Relaxed structures: SrAg2GeO4

In SrAg2GeO4, every Sr atom was replaced by Ca or Pb. Each began in the structure of SrAg2GeO4, and the atoms and the lattice relaxed within its symmetry.

SrAg2GeO4 (I222), unstable to distortion according to a learned potential, relaxed in PBEsol (VASP):
{"group": "I222", "cell": {"a": 5.898, "b": 5.981, "c": 6.551}, "sites": [["Ag", "4i", 0, 0, 0.2844], ["Ge", "2d", 0, 0.5, 0], ["O", "8k", 0.1715, 0.3312, 0.1623], ["Sr", "2b", 0, 0.5, 0.5]]}

SrAg2GeO4 (I222), unstable to distortion according to a learned potential, relaxed in mBEEF (VASP):
{"group": "I222", "cell": {"a": 5.962, "b": 6.202, "c": 6.584}, "sites": [["Ag", "4i", 0, 0, 0.2832], ["Ge", "2d", 0, 0.5, 0], ["O", "8k", 0.1675, 0.3396, 0.1621], ["Sr", "2b", 0, 0.5, 0.5]]}

CaAg2GeO4 (started in I222), unstable to distortion according to a learned potential, relaxed in PBEsol (VASP):
{"group": "I-42m", "cell": {"a": 6.049, "c": 6.047}, "sites": [["Ag", "4d", 0, 0.5, 0.25], ["Ca", "2a", 0, 0, 0], ["Ge", "2b", 0, 0, 0.5], ["O", "8i", 0.163, 0.163, 0.3169]]}

PbAg2GeO4 (I222), unstable to distortion according to a learned potential, relaxed in PBEsol (VASP):
{"group": "I222", "cell": {"a": 5.795, "b": 5.973, "c": 6.714}, "sites": [["Ag", "4i", 0, 0, 0.2927], ["Ge", "2b", 0, 0.5, 0.5], ["O", "8k", 0.1721, 0.328, 0.3426], ["Pb", "2d", 0, 0.5, 0]]}

PbAg2GeO4 (I222), unstable to distortion according to a learned potential, relaxed in mBEEF (VASP):
{"group": "I222", "cell": {"a": 6.011, "b": 6.149, "c": 6.593}, "sites": [["Ag", "4i", 0, 0, 0.2824], ["Ge", "2b", 0, 0.5, 0.5], ["O", "8k", 0.1619, 0.3342, 0.3385], ["Pb", "2d", 0, 0.5, 0]]}

CaAg2GeO4 (I222), held on the lattice of SrAg2GeO4, relaxed in r2SCAN (VASP):
{"group": "I222", "cell": {"a": 5.974, "b": 6.03, "c": 6.536}, "sites": [["Ag", "4i", 0, 0, 0.2816], ["Ca", "2b", 0, 0.5, 0.5], ["Ge", "2d", 0, 0.5, 0], ["O", "8k", 0.1649, 0.3402, 0.1722]]}

CaAg2GeO4 (I222), held on the lattice of SrAg2GeO4, relaxed in PBEsol (VASP):
{"group": "I222", "cell": {"a": 5.899, "b": 5.981, "c": 6.551}, "sites": [["Ag", "4i", 0, 0, 0.2869], ["Ca", "2b", 0, 0.5, 0.5], ["Ge", "2d", 0, 0.5, 0], ["O", "8k", 0.1674, 0.3392, 0.1737]]}
